Relaxed structures: Ru7Rh

The amount of Mn in Ru7Rh was varied, by putting it in place of one Ru atom (site 4 of 4) in cells of 32 and 8 atoms. In each cell the atoms and the lattice relaxed.

Ru7Rh (P-6m2), relaxed in r2SCAN (VASP):
{"group": "P-6m2", "cell": {"a": 2.706, "c": 17.13}, "sites": [["Rh", "1a", 0, 0, 0], ["Ru", "1b", 0, 0, 0.5], ["Ru", "2g", 0, 0, 0.2503], ["Ru", "2h", "1/3", "2/3", 0.1274], ["Ru", "2h", "1/3", "2/3", 0.3748]]}

Ru7Rh (P-6m2), relaxed in PBEsol (VASP):
{"group": "P-6m2", "cell": {"a": 2.689, "c": 17.039}, "sites": [["Rh", "1a", 0, 0, 0], ["Ru", "1b", 0, 0, 0.5], ["Ru", "2g", 0, 0, 0.2502], ["Ru", "2h", "1/3", "2/3", 0.1271], ["Ru", "2h", "1/3", "2/3", 0.3748]]}

Ru7Rh (P-6m2), relaxed in WC (Quantum ESPRESSO):
{"group": "P-6m2", "cell": {"a": 2.697, "c": 17.071}, "sites": [["Rh", "1a", 0, 0, 0], ["Ru", "1b", 0, 0, 0.5], ["Ru", "2g", 0, 0, 0.2503], ["Ru", "2h", "1/3", "2/3", 0.1273], ["Ru", "2h", "1/3", "2/3", 0.3749]]}

Ru7Rh (P-6m2), relaxed in r2SCAN+rVV10 (VASP):
{"group": "P-6m2", "cell": {"a": 2.697, "c": 17.071}, "sites": [["Rh", "1a", 0, 0, 0], ["Ru", "1b", 0, 0, 0.5], ["Ru", "2g", 0, 0, 0.2503], ["Ru", "2h", "1/3", "2/3", 0.1274], ["Ru", "2h", "1/3", "2/3", 0.3748]]}

Mn substituting for Ru (site 4 of 4) in Ru7Rh (P-6m2), 3.57% Mn, spin-polarized, relaxed in r2SCAN (VASP):
{"group": "P-6m2", "cell": {"a": 5.412, "c": 17.127}, "sites": [["Mn", "1b", 0, 0, 0.5], ["Rh", "1a", 0, 0, 0], ["Rh", "3j", 0.5001, 0.0001, 0], ["Ru", "2g", 0, 0, 0.2508], ["Ru", "2i", "2/3", "1/3", 0.1279], ["Ru", "2i", "2/3", "1/3", 0.3753], ["Ru", "3k", 0.5008, 0.0016, 0.5], ["Ru", "6n", 0.1663, 0.3327, 0.1274], ["Ru", "6n", 0.1664, 0.3329, 0.3741], ["Ru", "6n", 0.5004, 0.0008, 0.25]]}

Mn substituting for Ru (site 4 of 4) in Ru7Rh (P-6m2), 3.57% Mn, spin-polarized, relaxed in PBEsol (VASP):
{"group": "P-6m2", "cell": {"a": 5.374, "c": 16.985}, "sites": [["Mn", "1b", 0, 0, 0.5], ["Rh", "1a", 0, 0, 0], ["Rh", "3j", 0.5001, 0.0003, 0], ["Ru", "2g", 0, 0, 0.251], ["Ru", "2i", "2/3", "1/3", 0.1278], ["Ru", "2i", "2/3", "1/3", 0.3755], ["Ru", "3k", 0.5008, 0.0017, 0.5], ["Ru", "6n", 0.0001, 0.5001, 0.2508], ["Ru", "6n", 0.1651, 0.3301, 0.3763], ["Ru", "6n", 0.1666, 0.3332, 0.1274]]}

Mn substituting for Ru (site 4 of 4) in Ru7Rh (P-6m2), 14.3% Mn, relaxed in r2SCAN (VASP):
8
Lattice="2.6893 0 0 -1.3446 2.329 0 0 0 16.9047" pbc="T T T"
Rh 0 0 0
Ru 0 1.553 2.183
Ru 0 0 4.293
Ru 0 1.553 6.464
Mn 0 0 8.452
Ru 0 1.553 10.44
Ru 0 0 12.612
Ru 0 1.553 14.721

Mn substituting for Ru (site 4 of 4) in Ru7Rh (P-6m2), 14.3% Mn, relaxed in PBEsol (VASP):
8
Lattice="2.6731 0 0 -1.3365 2.315 0 0 0 16.8226" pbc="T T T"
Rh 0 0 0
Ru 0 1.543 2.168
Ru 0 0 4.27
Ru 0 1.543 6.426
Mn 0 0 8.411
Ru 0 1.543 10.396
Ru 0 0 12.553
Ru 0 1.543 14.655

Mn substituting for Ru (site 4 of 4) in Ru7Rh (P-6m2), 14.3% Mn, relaxed in WC (Quantum ESPRESSO):
8
Lattice="2.6795 0 0 -1.3398 2.3205 0 0 0 16.8617" pbc="T T T"
Rh 0 0 0
Ru 0 1.547 2.177
Ru 0 0 4.281
Ru 0 1.547 6.444
Mn 0 0 8.431
Ru 0 1.547 10.418
Ru 0 0 12.58
Ru 0 1.547 14.684

Mn substituting for Ru (site 4 of 4) in Ru7Rh (P-6m2), 14.3% Mn, relaxed in r2SCAN+rVV10 (VASP):
8
Lattice="2.6808 0 0 -1.3404 2.3216 0 0 0 16.8482" pbc="T T T"
Rh 0 0 0
Ru 0 1.548 2.176
Ru 0 0 4.279
Ru 0 1.548 6.442
Mn 0 0 8.424
Ru 0 1.548 10.406
Ru 0 0 12.569
Ru 0 1.548 14.672
